Crystal record: Ru3Al5 (P4mm)

Ru3Al5 was modelled from Ag3Al5 (P4mm) by replacing Ag by Ru.

We optimised the atoms and lattice with plane-wave r2SCAN in our DFT code, keeping the symmetry. For comparison we relaxed it with PBEsol (our DFT code).

Computing times, on virtual CPUs of a shared AMD EPYC server
Method | k-points | One run
r2SCAN (our DFT code) | 13×13×2 | 44 s on 1 CPU
PBEsol (our DFT code) | 13×13×2 | 26 s on 1 CPU
r2SCAN+SOC (our DFT code) | 13×13×2 | 86 s on 1 CPU
MS-B86bl (VASP) | 13×13×2 | not given
HSE06 (our DFT code) | 11×11×2 | 45 s on 4 CPUs
HISS (our DFT code) | 11×11×2 | 47 s on 4 CPUs
One run is the wall time to compute the 8-atom cell from scratch, at fixed geometry with those k-points, plus any analysis of its bands, orbitals and charges, which differs between methods.

The resistivity is only the part that phonons cause in a perfect, ordered crystal, by the Boltzmann equation with harmonic phonons and no thermal expansion. In tests, half of 74 compounds measured 1.1 to 2 times r2SCAN's value, or 1.2 to 2.1 times PBEsol's, in part from their defects. A quarter measured more, carbides often several times as much, and a few about a third less than was computed. The mean over directions is the inverse of the mean conductivity, and is near a polycrystal's value.

Property | r2SCAN | PBEsol
Formation energy (eV/atom) | −0.307 | −0.272
Volume per atom (Å³) | 14.65 | 14.64
Resistivity from phonons at 300 K (mean over directions), in μΩ cm | 39.2 | 33.6
Bulk modulus (GPa) | n/a | 135

It has no band gap in r2SCAN, and the states at the Fermi level are mainly Ru d and Al p. It has none in HSE06 or HISS either.

At 0 K, r2SCAN finds no imaginary vibration in a supercell of 400 atoms.

The crystal is tetragonal (P4mm). Its primitive cell in extended XYZ format, in Å:
8
Lattice="2.8589 0 0 0 2.8589 0 0 0 14.3386" pbc="T T T"
Al 0 0 6.798
Al 0 0 11.036
Al 1.429 1.429 1.76
Al 1.429 1.429 8.916
Al 1.429 1.429 13.08
Ru 0 0 0.242
Ru 0 0 3.45
Ru 1.429 1.429 5.11